Relaxed structures: Sr2LaRuO6

One point defect at a time was put into Sr2LaRuO6: O vacancy; Sr vacancy; La-on-Sr antisite. The perfect cell has 30 atoms. Its lattice was held, and the atoms relaxed.

A neutral O vacancy in Sr2LaRuO6 (R-3), 30-atom cell, spin-polarized, not the ground state, relaxed in PBEsol:
29
Lattice="-2.9978 5.1923 0 2.9978 5.1923 0 0 0 -13.975" pbc="T T T"
La -0.026 10.316 -13.916
Sr -0.027 6.899 -12.972
O -1.093 4.613 -12.768
O -0.483 1.878 -12.72
O 1.541 3.826 -12.512
Ru -0.164 3.432 -11.547
Sr 2.641 5.212 -10.617
O 1.111 8.147 -10.61
O 0.118 5.024 -10.304
O 0.76 2.247 -10.239
La -0.256 7.022 -9.176
Sr -0.449 3.461 -8.368
O 0.099 9.486 -8.373
O 1.408 6.462 -7.71
Ru 0.05 0.263 -6.948
O 1.003 1.898 -6.911
O -1.289 4.476 -6.188
O 2.014 4.942 -5.515
Sr 0.108 6.617 -5.518
La 0.096 3.334 -4.767
O -1.054 7.877 -3.584
O 1.659 7.221 -3.499
O -0.343 5.141 -3.425
Sr 0.076 10.18 -3.261
Ru 0.033 6.792 -2.349
O -1.588 6.444 -1.266
O 1.113 5.657 -1.182
O 0.416 8.404 -1.249
Sr -0.045 3.385 -1.002

A neutral Sr vacancy in Sr2LaRuO6 (R-3), 30-atom cell, spin-polarized, not the ground state, relaxed in PBEsol:
29
Lattice="-2.9978 5.1923 0 2.9978 5.1923 0 0 0 -13.975" pbc="T T T"
La 0 0 -13.809
Sr 0 6.923 -12.966
O -0.553 2.049 -12.912
O 1.5 3.689 -12.912
O -0.947 4.647 -12.912
Ru 0 3.462 -11.714
O 1.162 2.439 -10.645
O -1.466 2.966 -10.645
O 0.304 4.979 -10.645
La 0 6.923 -9.371
Sr 0 3.462 -8.479
O -1.38 5.547 -7.957
O 1.882 6.416 -7.957
O -0.502 8.807 -7.957
Ru 0 0 -6.977
O 0.504 1.478 -5.786
O -1.97 4.017 -5.786
O 1.466 4.89 -5.786
Sr 0 6.923 -5.706
La 0 3.462 -4.68
Sr 0 0 -3.626
O -0.471 5.4 -3.404
O 1.554 7.277 -3.404
O -1.083 8.092 -3.404
Ru 0 6.923 -2.287
O 1.096 5.76 -1.181
O -1.556 6.555 -1.181
O 0.459 8.454 -1.181
Sr 0 3.462 -1.064

A neutral La-on-Sr antisite in Sr2LaRuO6 (R-3), 30-atom cell, spin-polarized, not the ground state, relaxed in PBEsol:
30
Lattice="-2.9978 5.1923 0 2.9978 5.1923 0 0 0 -13.975" pbc="T T T"
Sr 0 6.923 -13.048
O -0.53 1.928 -12.714
O 1.593 3.77 -12.714
O -1.064 4.687 -12.714
Ru 0 3.462 -11.627
O 0.998 2.173 -10.476
O -1.615 3.242 -10.476
O 0.617 4.97 -10.476
La 0 0 -10.274
La 0 6.923 -9.299
Sr 0 3.462 -8.302
O -1.457 5.477 -8.216
O 1.981 6.384 -8.216
O -0.524 8.908 -8.216
Ru 0 0 -7.011
O 0.519 1.525 -5.907
O -1.936 3.98 -5.907
O 1.417 4.879 -5.907
Sr 0 6.923 -5.548
La 0 3.462 -4.659
Sr 0 0 -3.693
O -0.517 5.404 -3.461
O 1.574 7.235 -3.461
O -1.057 8.13 -3.461
Ru 0 6.923 -2.322
O 1.055 5.715 -1.186
O -1.573 6.614 -1.186
O 0.519 8.44 -1.186
Sr 0 3.462 -0.97
La 0 0 -0.004
